Relaxed structures: LaGaSe3

In LaGaSe3, a fraction x of the Ga atoms was replaced by Al. Every composition used one cell of 10 atoms with 2 of these sites, and the atoms and the lattice relaxed.

LaGaSe3 (R3c), relaxed in PBE (VASP):
{"group": "R3c", "cell": {"a": 7.129, "c": 22.144}, "sites": [["Ga", "6a", 0, 0, 0.0447], ["La", "6a", 0, 0, 0.2936], ["Se", "18b", 0.0093, 0.3339, 0.5466]]}
